Crystal record: Pb2Si7Ge (Cm)

This crystal was derived from SnSi4 (Imm2; itself made from Si by substitution) by replacing Sn by Pb, then replacing 12.5% of the Si by Ge in an ordered pattern.

We optimised the atoms and lattice with plane-wave r2SCAN in VASP, keeping the symmetry. For comparison we relaxed it with the machine-learned potential PET-OMAD-S.

Computing times, on virtual CPUs of a shared Intel Xeon server
Method | k-points | One run
r2SCAN (VASP) | 8×8×8 | not given
r2SCAN (GPAW) | 8×8×8 | 13 min on 8 CPUs
PET-OMAD-S | n/a | under 1 s on 1 CPU
One run is the wall time to compute the 10-atom cell from scratch, at fixed geometry with those k-points, plus any analysis of its bands, orbitals and charges, which differs between methods.

The density of states is a broadened average over interpolated bands, and can be 20% or more from the value at the Fermi level itself.

The crystal is monoclinic (Cm). Its primitive cell in extended XYZ format, in Å:
10
Lattice="-4.0414 0 0 0 0.0055 -5.726 2.0207 -10.1973 -2.8533" pbc="T T T"
Ge 0 -3.843 -3.078
Si 0 -1.79 -4.299
Si -2.021 -1.777 -5.6
Si 0 -10.194 -4.278
Si -2.021 -10.18 -5.604
Si -2.021 -8.362 -7.149
Si 0 -8.41 -2.725
Si -2.021 -6.362 -5.932
Pb -2.021 -3.988 -1.369
Pb 0 -6.251 -4.284

Property | Method and value
Formation energy (eV/atom) | r2SCAN gives 0.205, PET-OMAD-S gives 0.209
Volume per atom (Å³) | r2SCAN gives 23.60, PET-OMAD-S gives 23.50
Bulk modulus (GPa) | PET-OMAD-S gives 66
Density of states within 0.4 eV of E_F (states/eV per atom) | r2SCAN gives 0.10

It has no band gap in r2SCAN.

At 0 K, PET-OMAD-S finds no imaginary vibration in a supercell of 80 atoms. In r2SCAN it is unstable against its elements.